Crystal record: Ga4In4AsP3Sb4 (P3m1)

This crystal was derived from GaAlAsSb (P3m1; itself made from GaAs by substitution) by replacing Al by In, then replacing 75% of the As by P in an ordered pattern.

Method
PBE: plane-wave DFT (VASP), gave the structure
B3LYP: hybrid DFT (VASP), at the PBE geometry
PET-OMat-S+D3(BJ): machine-learned potential, relaxed for itself

Computing times, on virtual CPUs of a shared server
Method | k-points | One run
PBE (VASP) | 4×3×3 | 3.7 min on 2 CPUs
B3LYP (VASP) | 2×2×2 | 7.7 min on 6 CPUs
PET-OMat-S+D3(BJ) | n/a | under 1 s on 1 CPU
One run is the wall time to compute the 16-atom cell from scratch, at fixed geometry with those k-points, plus any analysis of its bands, orbitals and charges, which differs between methods.

The formation energy's elemental references include orthorhombic P.

Structure
Trigonal, P3m1 (No. 156), with a = 8.625 Å, c = 7.096 Å
In 1a (0, 0, 0.482), 3d (0.5035, 0.0070, 0.481)
Ga 3d (0.3330, 0.1665, 0.023), 1b (1/3, 2/3, 0.009)
P 3d (0.3325, 0.1662, 0.362)
As 1b (1/3, 2/3, 0.360)
Sb 1a (0, 0, 0.887), 3d (0.5015, 0.0029, 0.885)

Stability
At 0 K, PET-OMat-S+D3(BJ) finds no imaginary vibration at the zone centre.

Properties
Property | Method and value
Band gap (eV) | PBE gives 0.00, B3LYP gives 0.70
Formation energy (eV/atom) | PBE gives −0.187, PET-OMat-S+D3(BJ) gives −0.138
Volume per atom (Å³) | PBE gives 28.57, PET-OMat-S+D3(BJ) gives 27.51
Bulk modulus (GPa) | PET-OMat-S+D3(BJ) gives 55

It has no band gap in PBE.